Relaxed structures: YAg6Al4

In YAg6Al4, one Ag atom in 18 (11-fold site) was replaced by Cd, In or Au. All runs used one cell of 33 atoms, in which the atoms and the lattice relaxed.

Cd substituting for Ag (11-fold site) in YAg6Al4 (P-6m2), 1 in 18, relaxed in r2SCAN:
33
Lattice="-3.677 6.4039 4.2435 -3.7088 -6.4238 4.2459 7.3845 0.0175 4.2435" pbc="T T T"
Cd -1.514 -3.409 4.245
Ag 1.42 -3.415 4.249
Ag -3.645 0.482 4.235
Ag -2.19 2.97 4.233
Y -0.001 -0.006 4.254
Ag 3.717 0.428 4.255
Ag 2.253 2.97 4.251
Ag -2.248 -1.287 6.346
Ag 2.227 -1.275 6.303
Al -5.189 1.231 6.301
Al -3.652 3.877 6.305
Al -1.508 -5.182 6.429
Al 1.466 -5.148 6.351
Ag -3.695 -3.824 6.358
Ag 3.666 -3.817 6.388
Al 0.015 -2.529 6.432
Ag -5.169 -1.312 6.43
Ag 5.139 -1.295 6.375
Al -2.195 1.283 6.383
Al 2.22 1.28 6.368
Al 5.213 1.271 6.366
Ag 0.017 2.58 6.354
Al 3.708 3.859 6.363
Ag -1.426 5.104 6.366
Ag 1.481 5.116 6.378
Ag 1.435 -3.491 8.499
Al -3.666 -2.137 8.494
Al 3.533 -2.042 8.489
Y 0 -0.002 8.489
Ag -3.719 0.457 8.484
Ag 2.261 2.984 8.481
Al 0.016 4.24 8.484
Y 0.003 0 12.724

Cd substituting for Ag (11-fold site) in YAg6Al4 (P-6m2), 1 in 18, relaxed in PBEsol:
33
Lattice="-3.6573 6.3701 4.1951 -3.6899 -6.3911 4.1985 7.3453 0.0177 4.1951" pbc="T T T"
Cd -1.502 -3.394 4.197
Ag 1.401 -3.397 4.203
Y -0.002 -0.008 4.208
Ag 3.699 0.427 4.208
Ag -3.623 0.484 4.186
Ag 2.248 2.946 4.204
Ag -2.178 2.952 4.183
Ag 2.218 -1.272 6.228
Al -5.187 1.212 6.224
Al -3.632 3.885 6.231
Al 1.474 -5.133 6.277
Ag -3.674 -3.798 6.287
Ag 3.643 -3.794 6.319
Ag -2.24 -1.28 6.27
Ag 5.107 -1.293 6.303
Al 5.211 1.249 6.293
Al -2.166 1.268 6.312
Al 2.187 1.259 6.299
Ag 0.017 2.569 6.277
Al 3.691 3.863 6.288
Ag -1.412 5.073 6.293
Ag 1.472 5.087 6.31
Al -1.526 -5.172 6.359
Al 0.012 -2.489 6.366
Ag -5.137 -1.307 6.362
Ag 1.424 -3.479 8.404
Al -3.64 -2.123 8.398
Al 3.515 -2.032 8.393
Y -0.006 0 8.393
Ag -3.705 0.463 8.387
Ag 2.26 2.967 8.383
Al 0.016 4.209 8.387
Y 0.004 0.002 12.577

Cd substituting for Ag (11-fold site) in YAg6Al4 (P-6m2), 1 in 18, relaxed in HSE06:
33
Lattice="-3.6946 6.4371 4.2546 -3.7285 -6.458 4.2566 7.422 0.0189 4.2546" pbc="T T T"
Ag -3.662 0.491 4.247
Ag -2.203 2.983 4.244
Cd -1.52 -3.428 4.256
Ag 1.42 -3.435 4.261
Y -0.001 -0.006 4.266
Ag 3.736 0.435 4.266
Ag 2.272 2.981 4.261
Ag 2.242 -1.284 6.313
Al -5.231 1.227 6.314
Al -3.669 3.916 6.319
Al -1.533 -5.22 6.447
Al 1.486 -5.185 6.365
Ag -3.714 -3.839 6.372
Ag 3.682 -3.831 6.408
Ag -2.265 -1.295 6.359
Ag 5.16 -1.304 6.394
Al -2.191 1.284 6.401
Al 2.219 1.279 6.387
Al 5.255 1.27 6.382
Ag 0.02 2.598 6.369
Al 3.729 3.894 6.378
Ag -1.427 5.127 6.382
Ag 1.487 5.139 6.396
Al 0.015 -2.523 6.453
Ag -5.191 -1.322 6.454
Ag 1.437 -3.514 8.52
Al -3.68 -2.149 8.516
Al 3.541 -2.046 8.511
Y 0.001 -0.003 8.511
Ag -3.739 0.466 8.506
Ag 2.281 2.997 8.504
Al 0.019 4.259 8.505
Y 0.003 0.001 12.755

In substituting for Ag (11-fold site) in YAg6Al4 (P-6m2), 1 in 18, relaxed in r2SCAN:
33
Lattice="-3.6801 6.4089 4.2496 -3.7157 -6.4357 4.2593 7.3903 0.0174 4.2496" pbc="T T T"
Ag -3.621 0.498 4.239
Ag -2.177 2.975 4.236
In -1.547 -3.399 4.256
Ag 1.419 -3.422 4.261
Y -0.006 -0.019 4.264
Ag 3.724 0.413 4.266
Ag 2.263 2.966 4.26
Ag 2.223 -1.281 6.279
Al -5.2 1.22 6.284
Al -3.65 3.887 6.288
Al 1.468 -5.177 6.366
Ag -3.709 -3.824 6.391
Ag 3.652 -3.821 6.395
Ag -2.263 -1.282 6.367
Ag 5.13 -1.297 6.371
Al -2.181 1.287 6.396
Al 2.226 1.276 6.378
Al 5.228 1.264 6.376
Ag 0.029 2.579 6.353
Al 3.716 3.857 6.374
Ag -1.422 5.103 6.376
Ag 1.489 5.108 6.399
Al -1.519 -5.204 6.474
Al 0.016 -2.528 6.478
Ag -5.177 -1.315 6.482
Ag 1.431 -3.535 8.522
Al -3.656 -2.142 8.525
Al 3.454 -2.003 8.506
Y -7.384 -0.016 8.498
Y -0.005 -0.006 8.506
Ag -3.724 0.452 8.5
Ag 2.271 2.98 8.492
Al 0.02 4.225 8.486

In substituting for Ag (11-fold site) in YAg6Al4 (P-6m2), 1 in 18, relaxed in PBEsol:
33
Lattice="-3.6535 6.3737 4.2052 -3.6977 -6.4046 4.2135 7.3465 0.0228 4.2052" pbc="T T T"
In -1.551 -3.376 4.211
Ag 1.385 -3.399 4.22
Y -0.007 -0.017 4.223
Ag 3.705 0.399 4.222
Ag -3.579 0.508 4.198
Ag 2.261 2.933 4.222
Ag -2.148 2.963 4.191
Ag 2.203 -1.281 6.189
Al -5.194 1.207 6.202
Al -3.623 3.898 6.215
Al 1.466 -5.165 6.288
Ag -3.687 -3.792 6.314
Ag 3.617 -3.794 6.35
Ag -2.259 -1.269 6.277
Ag 5.088 -1.295 6.312
Al 2.205 1.249 6.321
Al 5.227 1.245 6.309
Al -2.147 1.279 6.338
Ag 0.041 2.566 6.273
Al 3.712 3.86 6.298
Ag -1.397 5.069 6.309
Ag 1.49 5.075 6.345
Al -1.54 -5.196 6.411
Al 0.005 -2.49 6.424
Ag -5.142 -1.301 6.437
Ag 1.417 -3.539 8.428
Al -3.611 -2.121 8.434
Al 3.398 -1.969 8.416
Y -0.009 -0.002 8.416
Ag -3.717 0.467 8.407
Ag 2.282 2.969 8.396
Al 0.025 4.177 8.398
Y 0.005 0.004 12.609

In substituting for Ag (11-fold site) in YAg6Al4 (P-6m2), 1 in 18, relaxed in HSE06:
33
Lattice="-3.7006 6.4417 4.2594 -3.733 -6.4657 4.2674 7.429 0.0161 4.2594" pbc="T T T"
Ag -2.193 2.99 4.246
In -1.549 -3.418 4.265
Ag 1.418 -3.44 4.271
Y -0.006 -0.019 4.275
Ag 3.742 0.418 4.275
Ag -3.639 0.509 4.25
Ag 2.281 2.974 4.27
Ag 2.238 -1.291 6.287
Al -5.246 1.22 6.292
Al -3.671 3.93 6.299
Al 1.494 -5.213 6.377
Ag -3.727 -3.834 6.401
Ag 3.671 -3.834 6.416
Ag -2.279 -1.289 6.372
Ag 5.152 -1.308 6.388
Al -2.173 1.286 6.412
Al 2.226 1.274 6.396
Al 5.271 1.26 6.39
Ag 0.033 2.596 6.364
Al 3.737 3.891 6.385
Ag -1.423 5.125 6.39
Ag 1.495 5.129 6.417
Al -1.544 -5.239 6.49
Al 0.015 -2.519 6.497
Ag -5.198 -1.32 6.502
Ag 1.435 -3.556 8.539
Al -3.668 -2.149 8.543
Al 3.466 -2.008 8.524
Y -7.422 -0.012 8.514
Y -0.006 -0.004 8.524
Ag -3.747 0.465 8.518
Ag 2.291 2.993 8.511
Al 0.021 4.241 8.506

Au substituting for Ag (11-fold site) in YAg6Al4 (P-6m2), 1 in 18, relaxed in r2SCAN:
33
Lattice="-3.7088 6.391 4.2253 -3.6819 -6.3773 4.2281 7.3892 -0.0164 4.2253" pbc="T T T"
Y 0 0.007 0.006
Au -1.431 -3.426 4.227
Al -3.623 -2.16 4.227
Al 3.702 -2.111 4.216
Y -0.006 -0.005 4.22
Ag 3.671 0.467 4.216
Ag -2.278 2.977 4.236
Al -0.03 4.239 4.236
Al -1.485 -5.089 6.308
Ag 3.701 -3.821 6.297
Al -0.005 -2.551 6.308
Ag -5.144 -1.273 6.318
Ag 5.153 -1.276 6.304
Al -2.199 1.263 6.319
Al 2.193 1.264 6.337
Al 5.158 1.271 6.338
Ag -0.004 2.572 6.344
Al 3.682 3.842 6.34
Ag -1.488 5.108 6.338
Ag 1.45 5.091 6.333
Al 1.514 -5.122 6.36
Ag -3.709 -3.812 6.375
Ag -2.232 -1.282 6.382
Ag 2.238 -1.303 6.362
Al -5.185 1.293 6.372
Al -3.726 3.843 6.371
Ag -1.451 -3.404 8.446
Ag -2.205 2.948 8.446
Ag 1.474 -3.399 8.453
Y -0.001 -0.002 8.453
Ag -3.658 0.432 8.459
Ag 3.678 0.42 8.453
Ag 2.22 2.955 8.459

Au substituting for Ag (11-fold site) in YAg6Al4 (P-6m2), 1 in 18, relaxed in PBEsol:
33
Lattice="-3.6885 6.3614 4.1755 -3.665 -6.348 4.1758 7.3534 -0.0137 4.1755" pbc="T T T"
Y 0.001 0.006 0.006
Au -1.421 -3.412 4.176
Al -3.616 -2.144 4.176
Al 3.683 -2.101 4.167
Y -0.005 -0.004 4.169
Ag 3.657 0.47 4.167
Ag -2.267 2.959 4.185
Al -0.028 4.222 4.184
Al -1.499 -5.08 6.239
Ag 3.684 -3.797 6.226
Al -0.004 -2.511 6.238
Ag -5.116 -1.27 6.243
Ag 5.127 -1.272 6.233
Al -2.164 1.245 6.247
Al 1.528 -5.11 6.28
Ag -3.688 -3.79 6.294
Ag -2.224 -1.279 6.301
Ag 2.23 -1.296 6.284
Al 2.162 1.246 6.261
Al -5.181 1.272 6.289
Al 5.158 1.254 6.263
Ag -0.003 2.566 6.27
Al -3.703 3.851 6.288
Al 3.667 3.852 6.266
Ag -1.475 5.083 6.263
Ag 1.441 5.067 6.257
Ag -1.44 -3.39 8.347
Ag -2.201 2.936 8.346
Ag 1.459 -3.387 8.35
Y 0.001 -0.001 8.351
Ag -3.643 0.438 8.357
Ag 3.662 0.43 8.352
Ag 2.215 2.942 8.356

Au substituting for Ag (11-fold site) in YAg6Al4 (P-6m2), 1 in 18, relaxed in HSE06:
33
Lattice="-3.7322 6.4223 4.235 -3.6977 -6.4046 4.2383 7.428 -0.0211 4.235" pbc="T T T"
Y -3.694 -6.395 4.247
Au -1.429 -3.446 4.237
Al -3.633 -2.173 4.237
Al 3.721 -2.124 4.227
Y -0.007 -0.009 4.228
Ag 3.69 0.474 4.223
Ag -2.298 2.989 4.248
Al -0.033 4.261 4.244
Al -1.504 -5.116 6.322
Ag 3.727 -3.836 6.314
Al -0.007 -2.549 6.32
Ag -5.164 -1.278 6.328
Ag 5.179 -1.289 6.32
Al -2.196 1.257 6.333
Al 2.188 1.259 6.349
Ag 1.451 5.113 6.349
Al 1.543 -5.153 6.376
Ag -3.725 -3.824 6.389
Ag -2.245 -1.294 6.395
Ag 2.254 -1.315 6.381
Al -5.226 1.297 6.389
Al 5.197 1.266 6.353
Ag -0.007 2.588 6.357
Al -3.752 3.877 6.387
Al 3.699 3.876 6.357
Ag -1.495 5.13 6.353
Ag -1.453 -3.42 8.468
Ag 1.477 -3.416 8.473
Y -0.003 -0.001 8.472
Ag -3.682 0.444 8.48
Ag 3.694 0.425 8.471
Ag -2.228 2.962 8.465
Ag 2.233 2.964 8.476
